Relaxed structures: ScInN2

In ScInN2, every In atom was replaced by Al, Ga or Y. Each began in the structure of ScInN2, and the atoms and the lattice relaxed within its symmetry.

ScGaN2 (P4/mmm), held on the lattice of ScInN2, relaxed in PBEsol (Quantum ESPRESSO):
{"group": "P4/mmm", "cell": {"a": 3.214, "c": 4.6}, "sites": [["Ga", "1d", 0.5, 0.5, 0.5], ["N", "1b", 0, 0, 0.5], ["N", "1c", 0.5, 0.5, 0], ["Sc", "1a", 0, 0, 0]]}
